Relaxed structures: ScInN2

Films of ScInN2 with (11-20) faces were cut to different thicknesses. Each has the bulk's composition, and bare surfaces. Indices refer to the conventional cell of the ordered crystal (R-3m). On the cubic axes of the simpler crystal in which Sc and In aren't told apart, (11-20) is of the type {110}. The in-plane lattice was held at the bulk's, and all atoms relaxed.

ScInN2 (R-3m), relaxed in r2SCAN:
{"group": "R-3m", "cell": {"a": 3.258, "c": 15.656}, "sites": [["In", "3a", 0, 0, 0], ["N", "6c", 0, 0, 0.2462], ["Sc", "3b", 0, 0, 0.5]]}

ScInN2 (R-3m), relaxed in r2SCAN+D3(BJ):
{"group": "R-3m", "cell": {"a": 3.247, "c": 15.593}, "sites": [["In", "3a", 0, 0, 0], ["N", "6c", 0, 0, 0.2462], ["Sc", "3b", 0, 0, 0.5]]}

The (11-20) surface of ScInN2 (R-3m), 4.9 Å film, relaxed in r2SCAN:
12
Lattice="5.5473 0.0026 0 -1.9163 5.3083 0 0 0 16.2825" pbc="T T F"
In -0.958 2.654 6.503
Sc 2.774 0.001 6.628
N 0.892 1.367 6.583
N 2.739 3.944 6.583
In 0 0 8.141
N 3.523 1.229 8.141
Sc 1.815 2.655 8.141
N 0.108 4.082 8.141
Sc 2.774 0.001 9.654
N 0.892 1.367 9.699
N 2.739 3.944 9.699
In -0.958 2.654 9.779

The (11-20) surface of ScInN2 (R-3m), 4.9 Å film, relaxed in r2SCAN+D3(BJ):
12
Lattice="5.5254 0.0017 0 -1.9095 5.2896 0 0 0 16.2825" pbc="T T F"
In -0.955 2.645 6.501
Sc 2.763 0.001 6.626
N 0.892 1.36 6.579
N 2.723 3.932 6.579
In 0 0 8.141
N 3.512 1.228 8.141
Sc 1.808 2.646 8.141
N 0.104 4.064 8.141
Sc 2.763 0.001 9.657
N 0.892 1.36 9.704
N 2.723 3.932 9.704
In -0.955 2.645 9.782

The (11-20) surface of ScInN2 (R-3m), 8.2 Å film, relaxed in r2SCAN:
20
Lattice="5.5473 0.0026 0 -1.9163 5.3083 0 0 0 19.565" pbc="T T F"
N 0.92 1.361 6.598
In -0.958 2.654 6.555
N 2.711 3.95 6.598
Sc 2.774 0.001 6.67
In 0 0 8.081
N 3.568 1.273 8.109
Sc 1.815 2.655 8.069
N 0.063 4.038 8.109
Sc 2.774 0.001 9.783
N 0.909 1.341 9.783
In -0.958 2.654 9.783
N 2.722 3.97 9.783
In 0 0 11.484
N 3.568 1.273 11.456
Sc 1.815 2.655 11.496
N 0.063 4.038 11.456
Sc 2.774 0.001 12.895
N 0.92 1.361 12.967
In -0.958 2.654 13.01
N 2.711 3.95 12.967

The (11-20) surface of ScInN2 (R-3m), 8.2 Å film, relaxed in r2SCAN+D3(BJ):
20
Lattice="5.5254 0.0017 0 -1.9095 5.2896 0 0 0 19.565" pbc="T T F"
N 0.919 1.355 6.596
In -0.955 2.645 6.555
N 2.697 3.937 6.596
Sc 2.763 0.001 6.671
In 0 0 8.085
N 3.556 1.269 8.113
Sc 1.808 2.646 8.075
N 0.06 4.022 8.113
Sc 2.763 0.001 9.783
N 0.908 1.336 9.783
In -0.955 2.645 9.783
N 2.708 3.955 9.783
In 0 0 11.48
N 3.556 1.269 11.452
Sc 1.808 2.646 11.49
N 0.06 4.022 11.452
Sc 2.763 0.001 12.894
N 0.919 1.355 12.969
In -0.955 2.645 13.01
N 2.697 3.937 12.969

The (11-20) surface of ScInN2 (R-3m), 11.5 Å film, relaxed in r2SCAN:
28
Lattice="5.5473 0.0026 0 -1.9163 5.3083 0 0 0 22.8475" pbc="T T F"
N 0.927 1.359 6.612
In -0.958 2.654 6.575
N 2.704 3.952 6.612
Sc 2.774 0.001 6.691
In 0 0 8.079
N 3.579 1.28 8.113
Sc 1.815 2.655 8.066
N 0.052 4.031 8.113
Sc 2.774 0.001 9.832
N 0.933 1.343 9.812
In -0.958 2.654 9.808
N 2.698 3.968 9.812
In 0 0 11.424
N 3.602 1.302 11.424
Sc 1.815 2.655 11.424
N 0.029 4.009 11.424
Sc 2.774 0.001 13.015
N 0.933 1.343 13.036
In -0.958 2.654 13.04
N 2.698 3.968 13.036
N 3.579 1.28 14.735
N 0.052 4.031 14.735
In 0 0 14.769
Sc 1.815 2.655 14.782
Sc 2.774 0.001 16.156
N 0.927 1.359 16.236
N 2.704 3.952 16.236
In -0.958 2.654 16.272

The (11-20) surface of ScInN2 (R-3m), 11.5 Å film, relaxed in PBE:
28
Lattice="5.5813 0 0 -1.9305 5.3477 0 0 0 22.8475" pbc="T T F"
In -0.965 2.674 6.525
N 0.949 1.365 6.57
N 2.702 3.982 6.57
Sc 2.791 0 6.666
In 0 0 8.044
Sc 1.825 2.674 8.04
N 3.587 1.288 8.086
N 0.063 4.06 8.086
Sc 2.791 0 9.824
N 0.947 1.355 9.801
In -0.965 2.674 9.794
N 2.704 3.992 9.801
In 0 0 11.424
N 3.609 1.304 11.424
Sc 1.825 2.674 11.424
N 0.041 4.044 11.424
Sc 2.791 0 13.023
N 0.947 1.355 13.047
N 2.704 3.992 13.047
In -0.965 2.674 13.054
In 0 0 14.803
N 3.587 1.288 14.761
Sc 1.825 2.674 14.808
N 0.063 4.06 14.761
Sc 2.791 0 16.182
N 0.949 1.365 16.277
In -0.965 2.674 16.323
N 2.702 3.982 16.277

The (11-20) surface of ScInN2 (R-3m), 11.5 Å film, relaxed in r2SCAN+D3(BJ):
28
Lattice="5.5254 0.0017 0 -1.9095 5.2896 0 0 0 22.8475" pbc="T T F"
N 0.924 1.353 6.615
In -0.955 2.645 6.58
N 2.692 3.938 6.615
Sc 2.763 0.001 6.697
In 0 0 8.089
N 3.567 1.276 8.122
Sc 1.808 2.646 8.077
N 0.049 4.015 8.122
Sc 2.763 0.001 9.836
N 0.931 1.338 9.814
In -0.955 2.645 9.811
N 2.685 3.953 9.814
In 0 0 11.424
N 3.589 1.297 11.424
Sc 1.808 2.646 11.424
N 0.026 3.994 11.424
Sc 2.763 0.001 13.012
N 0.931 1.338 13.033
In -0.955 2.645 13.037
N 2.685 3.953 13.033
N 3.567 1.276 14.725
N 0.049 4.015 14.725
In 0 0 14.759
Sc 1.808 2.646 14.77
Sc 2.763 0.001 16.151
N 0.924 1.353 16.233
N 2.692 3.938 16.233
In -0.955 2.645 16.267

The (11-20) surface of ScInN2 (R-3m), 14.8 Å film, relaxed in r2SCAN:
36
Lattice="5.5473 0.0026 0 -1.9163 5.3083 0 0 0 26.13" pbc="T T F"
N 0.928 1.358 6.624
In -0.958 2.654 6.589
N 2.703 3.953 6.624
Sc 2.774 0.001 6.706
In 0 0 8.089
N 3.582 1.282 8.122
Sc 1.815 2.655 8.073
N 0.049 4.029 8.122
N 0.938 1.344 9.83
In -0.958 2.654 9.822
N 2.693 3.967 9.83
Sc 2.774 0.001 9.856
In 0 0 11.425
N 3.611 1.305 11.426
Sc 1.815 2.655 11.416
N 0.02 4.006 11.426
Sc 2.774 0.001 13.065
N 0.953 1.345 13.065
In -0.958 2.654 13.065
N 2.678 3.966 13.065
In 0 0 14.705
N 3.611 1.305 14.704
Sc 1.815 2.655 14.714
N 0.02 4.006 14.704
Sc 2.774 0.001 16.274
N 0.938 1.344 16.3
In -0.958 2.654 16.308
N 2.693 3.967 16.3
In 0 0 18.041
N 3.582 1.282 18.008
N 0.049 4.029 18.008
Sc 1.815 2.655 18.057
Sc 2.774 0.001 19.424
N 0.928 1.358 19.506
In -0.958 2.654 19.541
N 2.703 3.953 19.506

The (11-20) surface of ScInN2 (R-3m), 14.8 Å film, relaxed in PBE:
36
Lattice="5.5813 0 0 -1.9305 5.3477 0 0 0 26.13" pbc="T T F"
In -0.965 2.674 6.526
N 0.951 1.364 6.571
N 2.7 3.983 6.571
Sc 2.791 0 6.668
In 0 0 8.041
Sc 1.825 2.674 8.035
N 3.591 1.29 8.084
N 0.06 4.057 8.084
Sc 2.791 0 9.838
N 0.953 1.356 9.807
In -0.965 2.674 9.796
N 2.698 3.992 9.807
In 0 0 11.411
N 3.619 1.308 11.414
Sc 1.825 2.674 11.403
N 0.031 4.04 11.414
Sc 2.791 0 13.065
N 0.967 1.358 13.065
In -0.965 2.674 13.065
N 2.684 3.99 13.065
In 0 0 14.719
N 3.619 1.308 14.717
Sc 1.825 2.674 14.727
N 0.031 4.04 14.717
Sc 2.791 0 16.292
N 0.953 1.356 16.323
In -0.965 2.674 16.334
N 2.698 3.992 16.323
N 3.591 1.29 18.046
N 0.06 4.057 18.046
In 0 0 18.089
Sc 1.825 2.674 18.095
Sc 2.791 0 19.462
N 0.951 1.364 19.559
In -0.965 2.674 19.604
N 2.7 3.983 19.559

The (11-20) surface of ScInN2 (R-3m), 14.8 Å film, relaxed in r2SCAN+D3(BJ):
36
Lattice="5.5254 0.0017 0 -1.9095 5.2896 0 0 0 26.13" pbc="T T F"
N 0.925 1.352 6.633
In -0.955 2.645 6.599
N 2.69 3.939 6.633
Sc 2.763 0.001 6.717
In 0 0 8.104
N 3.569 1.278 8.137
Sc 1.808 2.646 8.09
N 0.047 4.014 8.137
N 0.935 1.338 9.837
In -0.955 2.645 9.83
N 2.681 3.953 9.837
Sc 2.763 0.001 9.864
In 0 0 11.431
N 3.598 1.3 11.432
Sc 1.808 2.646 11.422
N 0.018 3.991 11.432
Sc 2.763 0.001 13.065
N 0.95 1.34 13.065
In -0.955 2.645 13.065
N 2.666 3.951 13.065
In 0 0 14.699
N 3.598 1.3 14.698
Sc 1.808 2.646 14.708
N 0.018 3.991 14.698
Sc 2.763 0.001 16.266
N 0.935 1.338 16.293
In -0.955 2.645 16.3
N 2.681 3.953 16.293
In 0 0 18.026
N 3.569 1.278 17.993
Sc 1.808 2.646 18.04
N 0.047 4.014 17.993
Sc 2.763 0.001 19.413
N 0.925 1.352 19.497
In -0.955 2.645 19.531
N 2.69 3.939 19.497
